Relaxed structures: Au2Ag3Zn6

The outermost plane of Au on both faces of a (001) film of Au2Ag3Zn6 was replaced by Cu, Pt or Hg. The film has 11 atoms in its cell. They relaxed, at the in-plane lattice that an earlier step gave it.

A (001) film of Au2Ag3Zn6, about 10 Å thick (on the ordered crystal's own axes), relaxed in PBEsol:
11
Lattice="2.8022 0 0 -1.4011 6.3397 0 0 0 21.0881" pbc="T T F"
Au 0 3.443 6.628
Zn 0 5.935 6.599
Zn 0 1.234 7.94
Zn 1.401 3.552 8.892
Ag 0 5.818 9.531
Ag 0 1.856 10.544
Ag 1.401 4.234 11.557
Zn 1.401 0.16 12.196
Zn 0 2.479 13.148
Au 0 0.27 14.46
Zn 1.401 4.117 14.489

A (001) film of Au2Ag3Zn6, about 10 Å thick (on the ordered crystal's own axes), with Cu for the outermost Au, relaxed in PBEsol:
11
Lattice="2.8022 0 0 -1.4011 6.3397 0 0 0 20.8943" pbc="T T F"
Cu 0 3.443 6.7
Zn 0 5.806 6.683
Zn 0 1.287 7.815
Zn 1.401 3.552 8.746
Ag 0 5.838 9.465
Ag 0 1.856 10.447
Ag 1.401 4.214 11.429
Zn 1.401 0.16 12.148
Zn 0 2.425 13.079
Cu 0 0.269 14.194
Zn 1.401 4.246 14.211

A (001) film of Au2Ag3Zn6, about 10 Å thick (on the ordered crystal's own axes), with Pt for the outermost Au, relaxed in PBEsol:
11
Lattice="2.8022 0 0 -1.4011 6.3397 0 0 0 20.8943" pbc="T T F"
Pt 0 3.219 6.577
Zn 0 5.647 6.704
Zn 0 1.108 7.828
Zn 1.401 3.573 8.666
Ag 0 5.852 9.533
Ag 0 1.856 10.447
Ag 1.401 4.2 11.361
Zn 1.401 0.139 12.228
Zn 0 2.604 13.066
Zn 1.401 4.405 14.19
Pt 0 0.493 14.317

A (001) film of Au2Ag3Zn6, about 10 Å thick (on the ordered crystal's own axes), with Hg for the outermost Au, relaxed in PBEsol:
11
Lattice="2.8022 0 0 -1.4011 6.3397 0 0 0 20.8943" pbc="T T F"
Hg 0 3.144 5.687
Zn 0 5.601 6.874
Zn 0 1.309 7.803
Zn 1.401 3.545 8.675
Ag 0 5.841 9.51
Ag 0 1.856 10.447
Ag 1.401 4.212 11.384
Zn 1.401 0.167 12.219
Zn 0 2.403 13.091
Zn 1.401 4.452 14.021
Hg 0 0.568 15.208
